Relaxed structures: Hf4TaSe5Te5

In Hf4TaSe5Te5, one Hf atom in 12 (site 4 of 4) was replaced by La or Bi. All runs used one cell of 45 atoms, in which the atoms and the lattice relaxed.

Hf4TaSe5Te5 (P3m1), relaxed in r2SCAN+D3(BJ)-ATM:
{"group": "P3m1", "cell": {"a": 3.814, "c": 32.833}, "sites": [["Hf", "1a", 0, 0, 0.4035], ["Hf", "1a", 0, 0, 0.6046], ["Hf", "1a", 0, 0, 0.8057], ["Hf", "1a", 0, 0, 0.9914], ["Se", "1b", "1/3", "2/3", 0.9461], ["Se", "1c", "2/3", "1/3", 0.2498], ["Se", "1c", "2/3", "1/3", 0.4488], ["Se", "1c", "2/3", "1/3", 0.6499], ["Se", "1c", "2/3", "1/3", 0.8509], ["Ta", "1a", 0, 0, 0.2054], ["Te", "1b", "1/3", "2/3", 0.1514], ["Te", "1b", "1/3", "2/3", 0.3472], ["Te", "1b", "1/3", "2/3", 0.5482], ["Te", "1b", "1/3", "2/3", 0.7493], ["Te", "1c", "2/3", "1/3", 0.0477]]}

Hf4TaSe5Te5 (P3m1), relaxed in HSE06+D3(BJ):
{"group": "P3m1", "cell": {"a": 3.737, "c": 31.173}, "sites": [["Hf", "1a", 0, 0, 0.4026], ["Hf", "1a", 0, 0, 0.604], ["Hf", "1a", 0, 0, 0.8057], ["Hf", "1a", 0, 0, 0.9934], ["Se", "1b", "1/3", "2/3", 0.2524], ["Se", "1b", "1/3", "2/3", 0.4514], ["Se", "1b", "1/3", "2/3", 0.6527], ["Se", "1b", "1/3", "2/3", 0.8543], ["Se", "1c", "2/3", "1/3", 0.9447], ["Ta", "1a", 0, 0, 0.2048], ["Te", "1b", "1/3", "2/3", 0.0529], ["Te", "1c", "2/3", "1/3", 0.1478], ["Te", "1c", "2/3", "1/3", 0.343], ["Te", "1c", "2/3", "1/3", 0.5444], ["Te", "1c", "2/3", "1/3", 0.746]]}

La substituting for Hf (site 4 of 4) in Hf4TaSe5Te5 (P3m1), 1 in 12, relaxed in r2SCAN+D3(BJ):
{"group": "P31m", "cell": {"a": 6.655, "c": 32.559}, "sites": [["Hf", "1a", 0, 0, 0.6065], ["Hf", "1a", 0, 0, 0.806], ["Hf", "1a", 0, 0, 0.9912], ["Hf", "2b", "1/3", "2/3", 0.3992], ["Hf", "2b", "1/3", "2/3", 0.605], ["Hf", "2b", "1/3", "2/3", 0.8059], ["Hf", "2b", "1/3", "2/3", 0.9912], ["La", "1a", 0, 0, 0.4192], ["Se", "3c", 0, 0.3333, 0.8512], ["Se", "3c", 0, 0.3335, 0.2485], ["Se", "3c", 0, 0.3352, 0.6507], ["Se", "3c", 0, 0.4042, 0.4503], ["Se", "3c", 0, 0.6667, 0.946], ["Ta", "1a", 0, 0, 0.2043], ["Ta", "2b", "1/3", "2/3", 0.2043], ["Te", "3c", 0, 0.3333, 0.0475], ["Te", "3c", 0, 0.6667, 0.7496], ["Te", "3c", 0, 0.6667, 0.1501], ["Te", "3c", 0, 0.6692, 0.5491], ["Te", "3c", 0, 0.6746, 0.3443]]}

La substituting for Hf (site 4 of 4) in Hf4TaSe5Te5 (P3m1), 1 in 12, relaxed in rVV10:
{"group": "P31m", "cell": {"a": 6.733, "c": 32.577}, "sites": [["Hf", "1a", 0, 0, 0.6069], ["Hf", "1a", 0, 0, 0.8061], ["Hf", "1a", 0, 0, 0.9908], ["Hf", "2b", "1/3", "2/3", 0.3999], ["Hf", "2b", "1/3", "2/3", 0.6051], ["Hf", "2b", "1/3", "2/3", 0.8061], ["Hf", "2b", "1/3", "2/3", 0.9908], ["La", "1a", 0, 0, 0.4182], ["Se", "3c", 0, 0.3333, 0.8521], ["Se", "3c", 0, 0.3334, 0.2492], ["Se", "3c", 0, 0.3354, 0.6518], ["Se", "3c", 0, 0.4001, 0.4517], ["Se", "3c", 0, 0.6667, 0.9448], ["Ta", "1a", 0, 0, 0.2041], ["Ta", "2b", "1/3", "2/3", 0.2042], ["Te", "3c", 0, 0.3333, 0.0482], ["Te", "3c", 0, 0.6667, 0.1489], ["Te", "3c", 0, 0.6667, 0.7486], ["Te", "3c", 0, 0.6696, 0.5483], ["Te", "3c", 0, 0.6721, 0.3436]]}

La substituting for Hf (site 4 of 4) in Hf4TaSe5Te5 (P3m1), 1 in 12, relaxed in HSE06+D3(BJ):
{"group": "P31m", "cell": {"a": 6.535, "c": 31.129}, "sites": [["Hf", "1a", 0, 0, 0.6066], ["Hf", "1a", 0, 0, 0.8057], ["Hf", "1a", 0, 0, 0.993], ["Hf", "2b", "1/3", "2/3", 0.3984], ["Hf", "2b", "1/3", "2/3", 0.6037], ["Hf", "2b", "1/3", "2/3", 0.8057], ["Hf", "2b", "1/3", "2/3", 0.993], ["La", "1a", 0, 0, 0.4202], ["Se", "3c", 0, 0.3334, 0.8539], ["Se", "3c", 0, 0.3337, 0.2507], ["Se", "3c", 0, 0.3369, 0.653], ["Se", "3c", 0, 0.4066, 0.4526], ["Se", "3c", 0, 0.6667, 0.9448], ["Ta", "1a", 0, 0, 0.2036], ["Ta", "2b", "1/3", "2/3", 0.2038], ["Te", "3c", 0, 0.3333, 0.0521], ["Te", "3c", 0, 0.6667, 0.7465], ["Te", "3c", 0, 0.6668, 0.147], ["Te", "3c", 0, 0.6716, 0.5455], ["Te", "3c", 0, 0.6778, 0.3413]]}

Bi substituting for Hf (site 4 of 4) in Hf4TaSe5Te5 (P3m1), 1 in 12, relaxed in r2SCAN+D3(BJ):
{"group": "P31m", "cell": {"a": 6.638, "c": 32.648}, "sites": [["Bi", "1a", 0, 0, 0.3984], ["Hf", "1a", 0, 0, 0.6059], ["Hf", "1a", 0, 0, 0.8059], ["Hf", "1a", 0, 0, 0.9908], ["Hf", "2b", "1/3", "2/3", 0.4075], ["Hf", "2b", "1/3", "2/3", 0.6055], ["Hf", "2b", "1/3", "2/3", 0.8059], ["Hf", "2b", "1/3", "2/3", 0.9908], ["Se", "3c", 0, 0.3327, 0.248], ["Se", "3c", 0, 0.3333, 0.8511], ["Se", "3c", 0, 0.3338, 0.651], ["Se", "3c", 0, 0.3571, 0.4526], ["Se", "3c", 0, 0.6667, 0.9456], ["Ta", "1a", 0, 0, 0.2036], ["Ta", "2b", "1/3", "2/3", 0.2037], ["Te", "3c", 0, 0.3333, 0.0472], ["Te", "3c", 0, 0.6319, 0.3456], ["Te", "3c", 0, 0.6664, 0.1496], ["Te", "3c", 0, "2/3", 0.7495], ["Te", "3c", 0, 0.6673, 0.5493]]}

Bi substituting for Hf (site 4 of 4) in Hf4TaSe5Te5 (P3m1), 1 in 12, relaxed in rVV10:
{"group": "P31m", "cell": {"a": 6.719, "c": 32.658}, "sites": [["Bi", "1a", 0, 0, 0.398], ["Hf", "1a", 0, 0, 0.6063], ["Hf", "1a", 0, 0, 0.806], ["Hf", "1a", 0, 0, 0.9905], ["Hf", "2b", "1/3", "2/3", 0.408], ["Hf", "2b", "1/3", "2/3", 0.6057], ["Hf", "2b", "1/3", "2/3", 0.806], ["Hf", "2b", "1/3", "2/3", 0.9905], ["Se", "3c", 0, 0.3325, 0.2488], ["Se", "3c", 0, 0.3333, 0.852], ["Se", "3c", 0, 0.334, 0.652], ["Se", "3c", 0, 0.3591, 0.454], ["Se", "3c", 0, 0.6667, 0.9445], ["Ta", "1a", 0, 0, 0.2035], ["Ta", "2b", "1/3", "2/3", 0.2036], ["Te", "3c", 0, 0.3333, 0.0479], ["Te", "3c", 0, 0.6296, 0.3445], ["Te", "3c", 0, 0.6664, 0.1485], ["Te", "3c", 0, 0.6667, 0.7486], ["Te", "3c", 0, 0.6677, 0.5485]]}

Bi substituting for Hf (site 4 of 4) in Hf4TaSe5Te5 (P3m1), 1 in 12, relaxed in r2SCAN+D3(BJ)-ATM:
{"group": "P31m", "cell": {"a": 6.648, "c": 32.875}, "sites": [["Bi", "1a", 0, 0, 0.3984], ["Hf", "1a", 0, 0, 0.6059], ["Hf", "1a", 0, 0, 0.8058], ["Hf", "1a", 0, 0, 0.9908], ["Hf", "2b", "1/3", "2/3", 0.4076], ["Hf", "2b", "1/3", "2/3", 0.6055], ["Hf", "2b", "1/3", "2/3", 0.8058], ["Hf", "2b", "1/3", "2/3", 0.9908], ["Se", "3c", 0, 0.3328, 0.2477], ["Se", "3c", 0, 0.3333, 0.8507], ["Se", "3c", 0, 0.3337, 0.6506], ["Se", "3c", 0, 0.3569, 0.4523], ["Se", "3c", 0, 0.6667, 0.9459], ["Ta", "1a", 0, 0, 0.2037], ["Ta", "2b", "1/3", "2/3", 0.2038], ["Te", "3c", 0, 0.3333, 0.0467], ["Te", "3c", 0, 0.6315, 0.346], ["Te", "3c", 0, 0.6665, 0.15], ["Te", "3c", 0, "2/3", 0.7499], ["Te", "3c", 0, 0.6673, 0.5496]]}

Bi substituting for Hf (site 4 of 4) in Hf4TaSe5Te5 (P3m1), 1 in 12, relaxed in HSE06+D3(BJ):
{"group": "P31m", "cell": {"a": 6.515, "c": 31.213}, "sites": [["Bi", "1a", 0, 0, 0.3985], ["Hf", "1a", 0, 0, 0.6054], ["Hf", "1a", 0, 0, 0.8058], ["Hf", "1a", 0, 0, 0.9928], ["Hf", "2b", "1/3", "2/3", 0.4062], ["Hf", "2b", "1/3", "2/3", 0.6047], ["Hf", "2b", "1/3", "2/3", 0.8058], ["Hf", "2b", "1/3", "2/3", 0.9928], ["Se", "3c", 0, 0.3323, 0.2503], ["Se", "3c", 0, 0.3333, 0.8541], ["Se", "3c", 0, 0.3342, 0.6534], ["Se", "3c", 0, 0.3572, 0.4547], ["Se", "3c", 0, 0.6666, 0.9445], ["Ta", "1a", 0, 0, 0.2031], ["Ta", "2b", "1/3", "2/3", 0.2033], ["Te", "3c", 0, 0.3333, 0.052], ["Te", "3c", 0, 0.6344, 0.3419], ["Te", "3c", 0, 0.6663, 0.1465], ["Te", "3c", 0, 0.6667, 0.7466], ["Te", "3c", 0, 0.6678, 0.5457]]}
